Relaxed structures: Co2Pd

One point defect at a time was put into Co2Pd: Pd vacancy; Co-on-Pd antisite. The perfect cell has 27 atoms. Its lattice was held, and the atoms relaxed.

Co2Pd (Immm), spin-polarized, relaxed in PBEsol (VASP):
{"group": "Immm", "cell": {"a": 2.588, "b": 3.494, "c": 7.917}, "sites": [["Co", "4i", 0, 0, 0.178], ["Pd", "2c", 0, 0, 0.5]]}

A neutral Pd vacancy in Co2Pd (Immm), 27-atom cell, spin-polarized, relaxed in PBEsol (VASP):
{"group": "Immm", "cell": {"a": 7.765, "b": 7.917, "c": 10.482}, "sites": [["Co", "4h", 0, 0.2893, 0.5], ["Co", "8l", 0, 0.3292, 0.1674], ["Co", "8n", 0.1645, 0.1869, 0], ["Co", "16o", 0.1656, 0.1712, 0.3293], ["Pd", "4f", 0.1812, 0.5, 0], ["Pd", "4i", 0, 0, 0.1603], ["Pd", "8m", 0.1651, 0.5, 0.3445]]}

A neutral Co-on-Pd antisite in Co2Pd (Immm), 27-atom cell, spin-polarized, relaxed in PBEsol (VASP):
{"group": "Immm", "cell": {"a": 7.765, "b": 7.917, "c": 10.482}, "sites": [["Co", "2d", 0, 0.5, 0], ["Co", "4g", 0, 0.1895, 0], ["Co", "8l", 0, 0.1766, 0.3326], ["Co", "8n", 0.1675, 0.3178, 0.5], ["Co", "16o", 0.1618, 0.3286, 0.1654], ["Pd", "4f", 0.1718, 0, 0.5], ["Pd", "4j", 0, 0.5, 0.3383], ["Pd", "8m", 0.1662, 0, 0.1637]]}
